Relaxed structures: Sc7InN8

Hydrostatic pressure was applied to Sc7InN8. The atoms and the lattice relaxed at each pressure.

Sc7InN8 (P2/m), at 3 GPa, relaxed in PBE (VASP):
{"group": "P2/m", "cell": {"a": 5.536, "b": 3.201, "c": 10.585, "beta": 99.84}, "sites": [["In", "1g", 0.5, 0, 0.5], ["N", "2m", 0.1132, 0, 0.3716], ["N", "2m", 0.3732, 0, 0.1248], ["N", "2n", 0.1255, 0.5, 0.8765], ["N", "2n", 0.3713, 0.5, 0.631], ["Sc", "1a", 0, 0, 0], ["Sc", "1e", 0.5, 0.5, 0], ["Sc", "1f", 0, 0.5, 0.5], ["Sc", "2m", 0.2511, 0, 0.7513], ["Sc", "2n", 0.2479, 0.5, 0.2486]]}

Sc7InN8 (P2/m), at 6 GPa, relaxed in PBE (VASP):
{"group": "P2/m", "cell": {"a": 5.509, "b": 3.186, "c": 10.535, "beta": 99.84}, "sites": [["In", "1g", 0.5, 0, 0.5], ["N", "2m", 0.1133, 0, 0.3716], ["N", "2m", 0.3732, 0, 0.1248], ["N", "2n", 0.1255, 0.5, 0.8765], ["N", "2n", 0.3713, 0.5, 0.6311], ["Sc", "1a", 0, 0, 0], ["Sc", "1e", 0.5, 0.5, 0], ["Sc", "1f", 0, 0.5, 0.5], ["Sc", "2m", 0.2511, 0, 0.7514], ["Sc", "2n", 0.248, 0.5, 0.2486]]}

Sc7InN8 (P2/m), at 12 GPa, relaxed in PBE (VASP):
{"group": "P2/m", "cell": {"a": 5.462, "b": 3.159, "c": 10.443, "beta": 99.85}, "sites": [["In", "1g", 0.5, 0, 0.5], ["N", "2m", 0.1135, 0, 0.3717], ["N", "2m", 0.3733, 0, 0.1248], ["N", "2n", 0.1255, 0.5, 0.8765], ["N", "2n", 0.3712, 0.5, 0.6311], ["Sc", "1a", 0, 0, 0], ["Sc", "1e", 0.5, 0.5, 0], ["Sc", "1f", 0, 0.5, 0.5], ["Sc", "2m", 0.2511, 0, 0.7515], ["Sc", "2n", 0.2482, 0.5, 0.2487]]}
